Relaxed structures from a DFT study of Sr on B's site in BN (P63/mmc)

They can include metastable forms and reference structures, such as a clean host or a free molecule. Learned potentials proposed many of the starting structures, and made any amorphous part.

A periodic cell (B47N48Sr, atomic moments summing to 0.8 μB), relaxed in r2SCAN+rVV10:
96
Lattice="3.7508 -6.4965 6.5286 -7.5016 0 6.5286 -5.001 -8.662 0" pbc="T T T"
B -0.01 -2.928 1.635
N -2.506 -1.469 1.644
B -3.755 -9.435 1.73
N -6.294 -8.01 1.735
N -1.267 -3.645 1.695
B -2.502 -2.901 1.706
N -0.005 -1.497 1.685
B -1.245 -0.753 1.704
N -3.702 -8.036 1.838
B -1.284 -5.084 1.775
N -3.753 -3.6 1.85
B -2.527 -7.251 1.955
N -2.552 -5.781 2.017
B -3.759 -4.965 2.324
N -5.017 -5.534 2.761
B -5.014 -5.771 4.405
B -3.768 -12.274 4.748
N -2.504 -11.557 4.658
N 1.25 -5.057 4.749
B -2.514 -10.1 4.797
N -1.26 -9.387 4.829
N -5.011 -7.233 4.795
N -4.999 -11.556 4.901
B -5.008 -10.107 4.918
N -8.763 -9.39 4.909
N -3.754 -9.394 4.9
B -8.753 -7.949 4.865
B -6.242 -7.939 4.881
B -3.778 -7.936 4.865
B -1.267 -7.936 4.89
N -7.516 -7.225 4.893
N -2.509 -7.221 4.901
N -0.008 -7.219 4.885
B -7.51 -5.776 4.915
B -2.513 -5.771 4.943
B -0.009 -5.777 4.887
N -6.286 -5.051 4.876
N -3.739 -5.049 4.873
B -6.268 -3.626 4.925
N -5.012 -2.895 4.915
B -5.006 -1.458 4.867
B -7.504 -10.109 4.969
N -6.256 -9.391 4.96
N -1.245 -5.055 4.984
B -3.753 -3.624 4.954
B -1.254 -3.613 4.971
N -2.501 -2.889 5.008
Sr -1.174 -12.976 6.952
B -5.01 -7.234 8.046
N -5.015 -5.795 8.04
B -3.756 -5.08 8.021
B -7.492 -11.566 8.092
N -7.504 -10.124 8.131
B -6.254 -9.401 8.134
N -6.259 -7.959 8.11
N -3.755 -7.948 8.06
N -1.248 -7.939 8.14
B -2.501 -7.227 8.073
N -2.495 -5.786 8.057
B -6.273 -5.083 8.079
B -1.24 -5.062 8.141
N -6.258 -3.644 8.098
N -3.743 -3.637 8.059
B -5.002 -2.925 8.081
N -6.231 -12.281 8.154
N -9.997 -10.153 8.16
N -4.997 -10.118 8.189
B -8.762 -9.407 8.188
B -3.756 -9.382 8.174
B -7.515 -7.245 8.193
B 0.009 -7.222 8.176
N -7.532 -5.802 8.178
N 0.008 -5.777 8.238
B -4.976 -11.56 8.27
N -2.507 -10.082 8.349
B -1.251 -9.366 8.305
N -8.761 -7.963 8.303
B -3.722 -13.726 8.406
N -3.711 -12.26 8.501
B -2.506 -11.455 8.809
N -8.761 -13.723 10.985
B -8.765 -12.259 10.96
B -7.499 -14.461 11.116
B -5.022 -5.793 11.122
N -7.52 -11.556 11.185
N -6.271 -13.721 11.281
B -6.255 -12.274 11.278
B -7.516 -10.099 11.309
B -3.763 -7.951 11.324
N -5.012 -7.222 11.264
N -2.511 -7.226 11.268
N -5.029 -11.553 11.441
B -5.017 -10.108 11.433
N -6.269 -9.387 11.39
B -6.267 -7.942 11.367
N -3.771 -9.382 11.454

A periodic cell (B47N48Sr, charge -1), relaxed in r2SCAN+rVV10:
96
Lattice="3.7508 -6.4965 6.5286 -7.5016 0 6.5286 -5.001 -8.662 0" pbc="T T T"
Sr -4.422 -7.295 0.535
N -6.323 -7.968 1.579
B -1.271 -5.035 1.82
N -1.256 -3.583 1.779
B -2.512 -2.849 1.823
B -0.004 -2.842 1.773
N -2.521 -1.427 1.789
B -1.278 -0.668 1.798
N -3.75 -3.552 1.855
N 0.02 -1.398 1.936
N -5.011 -5.643 1.988
B -3.793 -4.992 2.03
N -2.506 -5.776 2.056
B -3.687 -9.405 2.211
B -2.415 -7.239 2.3
N -3.518 -8.069 2.753
B -3.77 -7.944 4.382
N -2.527 -11.561 4.803
N -8.784 -9.385 4.832
B -8.773 -7.944 4.772
B -6.265 -7.931 4.823
N -5.042 -7.214 4.758
B -5.035 -5.794 4.843
N 1.222 -5.058 4.79
B -5.025 -1.452 4.794
B -3.786 -12.275 4.852
B -7.521 -10.106 4.9
B -5.02 -10.104 4.914
B -2.546 -10.102 4.875
N -6.281 -9.384 4.886
N -3.783 -9.403 4.859
N -1.282 -9.385 4.881
B -1.29 -7.929 4.936
N -7.54 -7.218 4.853
N -2.515 -7.207 4.882
B -7.531 -5.778 4.852
B -0.03 -5.776 4.934
N -6.291 -5.052 4.915
N -3.781 -5.053 4.937
B -6.283 -3.617 4.884
B -3.778 -3.617 4.94
N -5.034 -2.886 4.896
N -5.026 -11.557 4.963
N -0.021 -7.218 4.951
B -2.528 -5.785 4.96
N -1.271 -5.053 5.012
B -1.275 -3.612 4.99
N -2.528 -2.888 4.967
N -6.26 -7.912 8.048
N -3.769 -7.901 8.049
B -5.013 -7.185 8.014
N -5.024 -5.74 8.025
B -3.769 -5.026 8.016
N -3.76 -3.583 8.036
B -3.745 -13.713 8.146
N -6.26 -12.244 8.07
B -7.504 -11.526 8.051
B -4.99 -11.529 8.097
N -7.503 -10.082 8.089
N -5.009 -10.076 8.08
B -6.251 -9.358 8.061
B -3.76 -9.344 8.092
N -1.267 -7.906 8.145
B -2.514 -7.192 8.058
N -2.523 -5.746 8.051
B -6.272 -5.019 8.109
B -1.264 -5.029 8.086
B -5.007 -2.864 8.131
N -3.753 -12.243 8.156
N -2.522 -10.046 8.209
B -8.74 -9.368 8.248
B -1.261 -9.348 8.247
B -7.502 -7.19 8.162
B -0.012 -7.19 8.204
N -7.517 -5.747 8.195
N -0.035 -5.748 8.165
N -6.262 -3.578 8.171
B -2.485 -11.507 8.305
N -9.989 -10.096 8.286
N -8.732 -7.922 8.331
B -7.525 -14.45 11.01
N -8.789 -13.717 11.012
B -8.796 -12.259 11.136
N -6.289 -13.719 11.18
B -6.279 -12.267 11.231
N -5.032 -7.221 11.249
N -2.532 -7.22 11.187
B -5.052 -5.782 11.158
N -7.538 -11.554 11.252
N -5.039 -11.55 11.349
B -3.786 -7.95 11.251
B -7.543 -10.099 11.369
B -5.037 -10.106 11.375
N -6.285 -9.385 11.396
N -3.785 -9.383 11.373
B -6.286 -7.94 11.392

A periodic cell (B47N48Sr, charge +1, net moment 2 μB), relaxed in HSE06:
96
Lattice="3.7508 -6.4965 6.5286 -7.5016 0 6.5286 -5.001 -8.662 0" pbc="T T T"
N -3.604 -8.029 1.125
B -3.74 -5.028 1.289
B -1.261 -0.74 1.322
N -2.498 -5.774 1.384
N -0.001 -1.456 1.377
B -1.25 -5.051 1.548
N -3.753 -3.595 1.469
N -1.255 -3.611 1.549
B -2.502 -2.885 1.508
B -0.003 -2.895 1.534
N -2.511 -1.449 1.476
Sr -4.877 -7.218 3.013
N -2.506 -11.54 4.834
N 1.245 -5.049 4.828
B -3.753 -12.268 4.858
N -5.007 -11.543 4.93
B -2.501 -10.105 4.937
N -8.748 -9.384 4.905
N -1.256 -9.381 4.902
B -8.752 -7.942 4.915
N -0.008 -7.218 4.88
B -0.002 -5.773 4.886
B -1.255 -3.608 4.943
N -5 -2.892 4.927
B -5.002 -1.444 4.858
B -7.507 -10.106 4.977
B -1.25 -7.942 4.965
B -7.507 -5.772 5.041
N -1.259 -5.054 4.956
B -6.251 -3.608 4.955
B -3.755 -3.607 4.996
N -2.505 -2.887 4.952
B -5.005 -10.113 5.069
N -6.252 -9.376 5.116
N -3.756 -9.372 5.109
N -7.493 -7.221 5.082
N -2.513 -7.221 5.132
B -2.496 -5.77 5.1
N -6.245 -5.06 5.113
N -3.761 -5.06 5.141
B -6.275 -7.95 5.329
B -3.734 -7.954 5.369
B -5.007 -5.753 5.363
N -5.006 -7.22 5.496
N -1.265 -12.13 7.723
N -2.612 -14.487 7.805
B -11.238 -9.43 7.814
B -9.957 -7.216 7.815
B -3.79 -13.703 7.882
B -2.534 -11.518 7.868
N -3.772 -12.258 7.951
N -9.992 -10.127 8.033
N -0.026 -5.774 8.046
B -5.016 -11.544 8.118
N -2.515 -10.086 8.07
B -8.749 -9.392 8.096
B -1.256 -9.376 8.075
N -8.732 -7.946 8.051
B -0.009 -7.217 8.068
B -5.001 -2.901 8.149
N -6.26 -12.271 8.169
B -7.508 -11.551 8.202
N -7.505 -10.108 8.198
N -5.008 -10.103 8.203
B -6.258 -9.387 8.24
B -3.761 -9.377 8.2
N -1.256 -7.937 8.152
B -7.497 -7.217 8.19
B -2.503 -7.218 8.228
N -7.509 -5.775 8.184
N -2.511 -5.776 8.226
B -6.259 -5.051 8.228
B -1.266 -5.051 8.155
N -6.258 -3.612 8.16
N -3.755 -3.614 8.215
N -6.255 -7.942 8.269
N -3.757 -7.937 8.265
B -5.006 -7.216 8.293
N -5.01 -5.773 8.274
B -3.757 -5.054 8.256
B -7.501 -14.436 11.315
N -8.75 -13.713 11.287
N -6.241 -13.715 11.341
B -8.753 -12.272 11.324
B -6.249 -12.272 11.35
N -7.499 -11.547 11.325
B -3.75 -7.942 11.338
N -5.002 -7.219 11.334
N -2.497 -7.222 11.325
B -4.999 -5.772 11.329
N -4.993 -11.553 11.415
B -7.501 -10.105 11.362
B -4.999 -10.107 11.382
N -6.25 -9.385 11.357
N -3.745 -9.39 11.385
B -6.253 -7.94 11.362

A periodic cell (B47N48Sr, net moment 1 μB), relaxed in HSE06:
96
Lattice="3.7508 -6.4965 6.5286 -7.5016 0 6.5286 -5.001 -8.662 0" pbc="T T T"
B -1.24 -5.047 1.707
N -1.243 -3.601 1.689
B -2.498 -2.887 1.728
B 0.003 -2.855 1.685
N -3.749 -3.605 1.766
N -2.525 -1.461 1.756
N 0.006 -1.414 1.811
B -3.696 -9.373 1.929
B -2.44 -7.26 1.937
N -2.475 -5.781 1.858
B -1.287 -0.704 1.917
N -6.388 -7.975 2.042
B -3.711 -5.042 1.956
N -3.602 -7.988 2.105
N -5.013 -5.587 2.102
B -3.756 -12.268 4.746
N -2.495 -11.555 4.716
N 1.257 -5.054 4.691
B -2.502 -10.102 4.847
B -8.748 -7.942 4.841
B -0.002 -5.776 4.83
B -4.996 -1.444 4.825
N -4.995 -11.554 4.882
B -7.497 -10.106 4.926
B -4.999 -10.105 4.925
N -8.754 -9.382 4.872
N -3.746 -9.39 4.939
N -1.249 -9.385 4.868
B -6.249 -7.938 4.936
B -3.754 -7.938 4.932
B -1.253 -7.938 4.906
N -7.509 -7.217 4.937
N 0.004 -7.217 4.856
B -7.504 -5.776 4.924
N -1.243 -5.054 4.918
B -6.252 -3.609 4.909
B -3.749 -3.609 4.947
B -1.248 -3.611 4.915
N -5.003 -2.883 4.907
N -2.498 -2.888 4.939
N -6.25 -9.386 4.953
N -5.002 -7.218 4.988
N -2.496 -7.218 4.962
B -5.002 -5.779 4.965
B -2.499 -5.776 4.957
N -3.749 -5.051 4.973
N -6.257 -5.049 4.962
Sr -1.196 -13.788 6.92
N -5.009 -5.771 8.048
N -2.518 -5.786 8.045
B -3.758 -5.057 8.031
N -6.259 -12.279 8.096
B -7.499 -11.554 8.069
N -7.485 -10.115 8.102
N -5.003 -10.112 8.127
B -6.244 -9.386 8.096
B -3.762 -9.381 8.142
N -1.263 -7.956 8.139
N -6.232 -7.942 8.089
N -3.754 -7.941 8.076
B -4.997 -7.216 8.053
B -2.504 -7.23 8.074
N -7.493 -5.769 8.144
B -1.275 -5.062 8.103
B -6.256 -5.038 8.089
N -6.252 -3.596 8.129
N -3.748 -3.617 8.052
B -4.991 -2.888 8.128
B -5.011 -11.556 8.175
B -8.727 -9.391 8.204
B -1.257 -9.392 8.233
B -7.473 -7.217 8.15
B -0.017 -7.231 8.212
N -0.057 -5.79 8.214
N -3.78 -12.279 8.337
N -9.967 -10.128 8.253
N -2.52 -10.094 8.254
N -8.688 -7.95 8.257
B -3.805 -13.753 8.408
B -2.553 -11.531 8.449
N -8.751 -13.713 10.903
B -7.483 -14.444 11.013
B -8.754 -12.251 11.037
B -5.018 -5.781 11.018
N -6.257 -13.715 11.225
N -7.506 -11.551 11.221
B -3.751 -7.947 11.241
N -5 -7.212 11.201
N -2.501 -7.212 11.209
B -6.247 -12.266 11.261
B -7.506 -10.099 11.337
B -6.257 -7.939 11.327
N -5.009 -11.547 11.392
B -5.004 -10.104 11.381
N -6.253 -9.381 11.369
N -3.754 -9.378 11.373

A periodic cell (B47N48Sr, charge -1), relaxed in HSE06:
96
Lattice="3.7508 -6.4965 6.5286 -7.5016 0 6.5286 -5.001 -8.662 0" pbc="T T T"
N -0.002 -1.44 1.237
N -2.528 -5.814 1.339
B -1.327 -0.717 1.263
B -1.29 -5.071 1.496
B -3.812 -5.05 1.467
N -3.773 -3.598 1.483
N -1.275 -3.618 1.493
B -2.538 -2.896 1.453
B -0.024 -2.88 1.456
N -5.019 -5.683 1.669
Sr -4.647 -7.649 2.706
B -3.764 -12.246 4.946
N -2.52 -11.518 4.942
B -7.528 -10.074 4.95
N -8.765 -9.355 4.924
B -8.778 -7.903 4.938
N -0.018 -7.191 4.902
B -7.517 -5.743 4.941
B -0.01 -5.744 4.916
N -1.268 -5.023 4.946
N 1.23 -5.021 4.898
B -6.264 -3.582 4.873
B -3.768 -3.578 4.93
B -1.268 -3.578 4.944
N -5.011 -2.868 4.86
N -2.516 -2.857 4.926
B -5.03 -1.415 4.885
N -5.02 -11.516 4.966
B -2.509 -10.087 5.005
N -1.267 -9.356 4.952
N -6.265 -9.349 5.047
B -1.256 -7.917 4.985
N -7.505 -7.188 4.987
B -2.511 -5.74 5.045
N -6.261 -5.026 4.993
N -3.764 -5.025 5.049
B -5.02 -10.084 5.063
N -3.768 -9.349 5.102
N -2.516 -7.191 5.096
B -5.019 -5.728 5.131
B -6.283 -7.909 5.151
B -3.75 -7.915 5.263
N -5.015 -7.186 5.252
N -11.021 -8.082 7.069
B -11.191 -9.452 7.516
B -9.946 -7.262 7.595
N -2.633 -14.499 7.834
B -3.789 -13.749 8.028
N -10.005 -10.139 7.992
N -8.747 -7.957 8.032
N 1.2 -7.971 7.952
N -2.545 -10.084 8.15
B -8.759 -9.403 8.069
B -1.281 -9.389 8.114
B -0.037 -7.226 8.078
N -7.533 -5.783 8.144
N -0.067 -5.786 8.115
N -6.28 -3.611 8.124
N -6.283 -12.281 8.237
N -3.78 -12.282 8.166
B -5.016 -11.568 8.222
B -2.504 -11.546 8.164
N -7.522 -10.118 8.221
N -5.029 -10.112 8.243
B -3.78 -9.38 8.223
N -1.286 -7.945 8.163
B -7.519 -7.226 8.177
B -2.528 -7.223 8.242
B -6.289 -5.053 8.201
B -1.293 -5.066 8.221
B -5.021 -2.906 8.152
B -7.524 -11.563 8.25
B -6.272 -9.395 8.255
N -6.275 -7.947 8.262
N -3.786 -7.934 8.251
B -5.031 -7.216 8.283
N -5.041 -5.774 8.275
N -2.545 -5.783 8.256
B -3.784 -5.062 8.288
N -3.778 -3.621 8.261
N -3.761 -9.365 11.335
B -6.263 -12.256 11.434
N -7.516 -11.524 11.449
N -5.007 -11.522 11.377
B -7.513 -10.089 11.429
B -5.011 -10.082 11.351
N -6.265 -9.36 11.369
B -6.258 -7.913 11.399
B -3.755 -7.912 11.395
N -5.015 -7.193 11.412
N -6.249 -13.677 11.503
B -8.767 -12.266 11.517
N -2.516 -7.213 11.478
B -5 -5.737 11.508
N -8.775 -13.683 11.595
B -7.506 -14.42 11.976

A periodic cell (B47N48Sr, charge -2, net moment 1 μB), relaxed in HSE06:
96
Lattice="3.7508 -6.4965 6.5286 -7.5016 0 6.5286 -5.001 -8.662 0" pbc="T T T"
N -6.347 -7.982 1.565
B -0.008 -2.889 1.613
N -0.003 -1.459 1.604
B -1.272 -0.705 1.605
B -3.729 -9.382 1.693
N -1.26 -3.63 1.695
B -2.507 -2.895 1.724
N -2.519 -1.473 1.669
N -3.66 -8.005 1.84
B -1.279 -5.074 1.768
B -2.491 -7.284 1.909
N -3.754 -3.6 1.865
N -2.528 -5.784 1.997
B -3.753 -4.984 2.284
N -5.019 -5.53 2.745
B -5.015 -5.768 4.35
B -3.759 -12.267 4.812
N -2.512 -11.552 4.761
B -6.244 -7.933 4.837
B -3.779 -7.935 4.833
N -5.012 -7.231 4.758
N -6.282 -5.052 4.845
N 1.248 -5.055 4.777
N -3.738 -5.047 4.835
N -5.006 -11.551 4.913
B -7.507 -10.104 4.934
B -5.01 -10.103 4.912
B -2.518 -10.111 4.861
N -8.765 -9.386 4.887
N -6.26 -9.385 4.929
N -3.761 -9.388 4.915
N -1.262 -9.385 4.874
B -8.759 -7.94 4.852
B -1.267 -7.94 4.897
N -7.516 -7.221 4.872
N -2.51 -7.218 4.893
N -0.008 -7.217 4.898
B -7.508 -5.771 4.889
B -2.513 -5.77 4.909
B -0.003 -5.773 4.891
B -6.267 -3.629 4.899
B -3.754 -3.625 4.918
B -1.256 -3.608 4.949
N -5.011 -2.895 4.894
B -5.01 -1.457 4.859
N -1.248 -5.051 4.96
N -2.504 -2.884 4.97
Sr -1.136 -13.069 6.973
B -3.764 -5.074 8.03
N -3.746 -3.636 8.001
B -7.495 -11.574 8.082
N -7.492 -10.132 8.125
B -6.248 -9.407 8.142
N -6.241 -7.962 8.123
N -3.757 -7.95 8.094
B -5.004 -7.232 8.074
B -2.507 -7.232 8.11
N -5.017 -5.791 8.057
N -2.517 -5.792 8.082
B -6.27 -5.07 8.093
N -6.257 -3.63 8.093
B -4.995 -2.915 8.068
N -6.242 -12.288 8.153
N -9.983 -10.153 8.154
N -4.998 -10.125 8.197
B -8.747 -9.41 8.185
B -3.757 -9.388 8.194
N -1.263 -7.95 8.179
B -7.491 -7.243 8.194
B -0.007 -7.23 8.201
N -7.52 -5.794 8.179
B -1.267 -5.073 8.169
B -3.754 -13.764 8.298
B -4.979 -11.573 8.261
B -1.258 -9.377 8.327
N -8.71 -7.968 8.288
N -0.043 -5.791 8.256
N -2.516 -10.087 8.355
N -3.729 -12.276 8.453
B -2.511 -11.486 8.747
N -8.761 -13.733 11.047
B -8.762 -12.268 11.006
B -7.516 -14.46 11.195
B -5.007 -5.794 11.206
N -6.27 -13.717 11.302
B -6.262 -12.264 11.334
N -7.513 -11.549 11.278
B -3.762 -7.955 11.346
N -5.011 -7.23 11.298
N -2.512 -7.234 11.29
B -7.513 -10.113 11.396
N -6.265 -9.385 11.438
N -3.766 -9.388 11.446
B -6.262 -7.944 11.398
N -5.022 -11.55 11.45
B -5.015 -10.107 11.451

A periodic cell (B47N48Sr, charge +1, net moment 2 μB), relaxed in DD-RSH-CAM:
96
Lattice="3.7508 -6.4965 6.5286 -7.5016 0 6.5286 -5.001 -8.662 0" pbc="T T T"
N -3.593 -8.037 1.14
B -3.743 -5.024 1.297
B -1.268 -0.743 1.323
N -2.503 -5.776 1.383
N -0.001 -1.45 1.379
B -1.253 -5.051 1.533
N -3.754 -3.591 1.467
N -1.252 -3.611 1.54
B -2.502 -2.888 1.498
B -0.003 -2.891 1.524
N -2.517 -1.452 1.473
Sr -4.88 -7.214 3.002
N -2.507 -11.542 4.847
N 1.244 -5.05 4.839
B -3.754 -12.27 4.873
N -5.006 -11.543 4.94
B -2.496 -10.107 4.948
N -8.751 -9.383 4.915
N -1.252 -9.382 4.907
B -8.754 -7.942 4.929
N -0.007 -7.219 4.883
B -0.003 -5.775 4.894
N -5.001 -2.889 4.933
B -5.005 -1.442 4.871
B -7.511 -10.106 4.988
B -1.248 -7.945 4.97
B -7.508 -5.772 5.049
N -1.258 -5.053 4.96
B -6.251 -3.605 4.959
B -3.756 -3.602 5.003
B -1.254 -3.608 4.955
N -2.504 -2.887 4.959
B -5.005 -10.113 5.081
N -6.253 -9.378 5.114
N -3.755 -9.376 5.104
N -7.493 -7.22 5.081
N -2.511 -7.222 5.124
B -2.494 -5.77 5.106
N -6.246 -5.058 5.106
N -3.756 -5.057 5.135
B -6.276 -7.952 5.32
B -5.005 -5.751 5.342
B -3.733 -7.955 5.352
N -5.006 -7.219 5.467
N -1.267 -12.132 7.748
N -2.607 -14.489 7.817
B -11.232 -9.438 7.819
B -9.951 -7.216 7.819
B -3.788 -13.709 7.89
B -2.535 -11.516 7.878
N -3.769 -12.264 7.956
N -9.985 -10.129 8.035
N -8.729 -7.947 8.048
N -0.027 -5.773 8.047
B -5.012 -11.547 8.112
N -2.519 -10.083 8.066
B -8.741 -9.394 8.089
B -1.26 -9.374 8.065
N -1.26 -7.936 8.142
B -0.013 -7.216 8.059
B -1.266 -5.049 8.149
N -6.259 -3.61 8.15
B -5.001 -2.902 8.144
N -6.259 -12.269 8.165
B -7.507 -11.553 8.197
N -7.5 -10.111 8.19
N -5.011 -10.106 8.193
B -6.256 -9.383 8.227
B -3.766 -9.376 8.185
N -3.757 -7.936 8.246
B -7.496 -7.215 8.175
B -2.506 -7.214 8.215
N -7.511 -5.772 8.169
N -2.511 -5.773 8.217
B -3.758 -5.054 8.246
B -6.261 -5.05 8.213
N -3.755 -3.615 8.208
N -6.255 -7.938 8.251
B -5.006 -7.214 8.267
N -5.012 -5.771 8.256
B -7.504 -14.434 11.331
N -8.752 -13.712 11.298
B -8.753 -12.271 11.342
N -7.498 -11.55 11.34
B -3.751 -7.941 11.345
N -5.002 -7.219 11.34
N -2.5 -7.219 11.337
B -5 -5.772 11.34
N -6.243 -13.715 11.354
B -6.248 -12.272 11.363
N -4.992 -11.553 11.421
B -7.499 -10.108 11.372
B -4.999 -10.107 11.388
N -6.25 -9.386 11.364
N -3.746 -9.389 11.39
B -6.252 -7.941 11.366

A periodic cell (B47N48Sr, net moment 1 μB), relaxed in DD-RSH-CAM:
96
Lattice="3.7508 -6.4965 6.5286 -7.5016 0 6.5286 -5.001 -8.662 0" pbc="T T T"
B -1.238 -5.048 1.711
N -1.242 -3.603 1.693
B -2.496 -2.885 1.727
B 0.005 -2.859 1.688
N -3.746 -3.599 1.765
N -2.526 -1.464 1.752
N 0.007 -1.42 1.801
B -3.695 -9.375 1.91
B -2.439 -7.267 1.922
N -2.474 -5.783 1.854
B -1.29 -0.706 1.897
N -6.389 -7.982 2.014
B -3.694 -5.028 1.954
N -3.601 -7.993 2.073
N -5.01 -5.537 2.112
B -3.756 -12.269 4.746
N -2.496 -11.555 4.717
N 1.257 -5.055 4.699
B -2.503 -10.101 4.835
B -8.747 -7.943 4.835
N 0.003 -7.217 4.848
B -0.002 -5.777 4.827
B -4.995 -1.445 4.826
N -4.995 -11.554 4.873
B -7.496 -10.106 4.916
B -4.999 -10.105 4.909
N -8.753 -9.383 4.867
N -6.249 -9.386 4.938
N -3.747 -9.389 4.921
N -1.25 -9.385 4.855
B -6.248 -7.939 4.918
B -3.754 -7.938 4.915
B -1.253 -7.938 4.892
N -7.509 -7.217 4.922
N -2.496 -7.218 4.947
B -7.504 -5.776 4.911
B -2.499 -5.777 4.948
N -1.243 -5.054 4.911
B -6.253 -3.61 4.902
B -3.749 -3.61 4.942
B -1.247 -3.611 4.909
N -5.003 -2.884 4.903
N -2.497 -2.889 4.933
N -5.002 -7.217 4.971
B -5.002 -5.779 4.957
N -6.257 -5.05 4.951
N -3.749 -5.052 4.966
Sr -1.193 -13.739 6.934
N -6.258 -12.281 8.112
B -7.498 -11.556 8.086
N -7.486 -10.118 8.114
N -5.003 -10.114 8.134
B -6.245 -9.389 8.105
B -3.767 -9.377 8.148
N -6.232 -7.945 8.098
N -3.758 -7.94 8.088
B -5 -7.216 8.066
B -2.508 -7.23 8.09
N -5.008 -5.771 8.066
N -2.519 -5.788 8.067
B -3.757 -5.059 8.053
B -1.276 -5.064 8.122
B -6.256 -5.042 8.103
N -6.249 -3.6 8.141
N -3.745 -3.62 8.072
B -4.989 -2.893 8.14
B -5.011 -11.558 8.182
B -8.727 -9.394 8.207
B -1.258 -9.389 8.239
N -1.267 -7.956 8.151
B -7.471 -7.22 8.158
B -0.019 -7.235 8.219
N -7.493 -5.772 8.153
N -0.062 -5.795 8.226
N -3.778 -12.283 8.335
N -9.966 -10.134 8.252
N -2.524 -10.089 8.257
N -8.685 -7.953 8.258
B -3.807 -13.764 8.4
B -2.567 -11.52 8.45
N -8.751 -13.714 10.931
B -7.484 -14.446 11.035
B -8.754 -12.251 11.048
B -5.018 -5.783 11.037
N -6.257 -13.715 11.231
N -7.506 -11.551 11.223
B -3.751 -7.946 11.247
N -5 -7.213 11.209
N -2.501 -7.213 11.22
B -6.247 -12.267 11.261
B -7.506 -10.098 11.329
B -6.258 -7.94 11.323
N -5.008 -11.548 11.381
B -5.004 -10.104 11.372
N -6.253 -9.382 11.359
N -3.754 -9.379 11.367

A periodic cell (B47N48Sr, charge -1), relaxed in DD-RSH-CAM:
96
Lattice="3.7508 -6.4965 6.5286 -7.5016 0 6.5286 -5.001 -8.662 0" pbc="T T T"
N -2.525 -5.813 1.341
N -0.001 -1.44 1.267
B -1.329 -0.721 1.295
B -3.811 -5.041 1.435
B -1.286 -5.072 1.495
N -3.771 -3.593 1.49
N -1.274 -3.619 1.504
B -2.536 -2.896 1.471
B -0.022 -2.882 1.465
N -5.025 -5.669 1.577
Sr -4.653 -7.584 2.695
N -2.521 -11.519 4.949
N -8.768 -9.355 4.943
N -0.016 -7.191 4.915
B -0.009 -5.745 4.93
N -1.268 -5.023 4.949
N 1.23 -5.02 4.918
B -6.265 -3.582 4.889
B -3.768 -3.579 4.934
B -1.269 -3.578 4.947
N -5.011 -2.869 4.878
N -2.517 -2.857 4.93
B -5.031 -1.416 4.91
B -3.765 -12.245 4.954
N -5.021 -11.516 4.965
B -7.53 -10.074 4.957
B -2.507 -10.089 5.002
N -1.266 -9.357 4.952
N -6.266 -9.35 5.042
B -8.778 -7.903 4.958
B -1.253 -7.919 4.985
N -7.505 -7.189 4.994
B -7.516 -5.744 4.954
B -2.509 -5.74 5.041
N -6.26 -5.027 4.997
N -3.763 -5.028 5.039
B -5.022 -10.084 5.055
N -3.768 -9.351 5.087
B -6.283 -7.911 5.15
N -2.515 -7.192 5.085
B -5.019 -5.728 5.134
B -3.75 -7.917 5.242
N -5.015 -7.186 5.248
N -11.022 -8.084 7.088
B -11.192 -9.452 7.536
B -9.941 -7.263 7.594
N -2.648 -14.506 7.859
B -3.798 -13.75 8.027
N -9.999 -10.145 7.977
B -8.755 -9.406 8.045
N -8.739 -7.96 8.009
N 1.199 -7.973 7.976
N -3.784 -12.28 8.144
B -2.51 -11.54 8.12
N -2.547 -10.079 8.137
B -1.282 -9.387 8.109
B -0.038 -7.228 8.084
N -7.53 -5.785 8.132
N -0.073 -5.789 8.115
N -6.277 -3.614 8.114
B -5.016 -2.911 8.132
N -6.283 -12.284 8.22
B -7.521 -11.565 8.227
B -5.019 -11.568 8.205
N -7.52 -10.12 8.197
N -5.027 -10.112 8.226
B -6.271 -9.398 8.234
B -3.782 -9.378 8.21
N -6.271 -7.95 8.239
N -3.787 -7.933 8.235
N -1.287 -7.945 8.159
B -7.513 -7.228 8.155
B -2.528 -7.224 8.228
N -5.041 -5.776 8.25
N -2.548 -5.785 8.236
B -6.288 -5.054 8.183
B -1.297 -5.068 8.208
N -3.773 -3.624 8.233
B -5.031 -7.217 8.259
B -3.785 -5.064 8.263
N -5.006 -11.523 11.399
B -7.511 -10.09 11.443
B -5.011 -10.083 11.376
N -6.263 -9.361 11.391
N -3.762 -9.366 11.363
B -6.257 -7.914 11.421
B -3.757 -7.913 11.424
N -5.016 -7.193 11.44
N -6.247 -13.675 11.53
B -8.767 -12.267 11.534
B -6.262 -12.255 11.456
N -7.514 -11.524 11.468
N -2.517 -7.217 11.507
B -5 -5.737 11.53
N -8.777 -13.683 11.611
B -7.508 -14.421 11.997
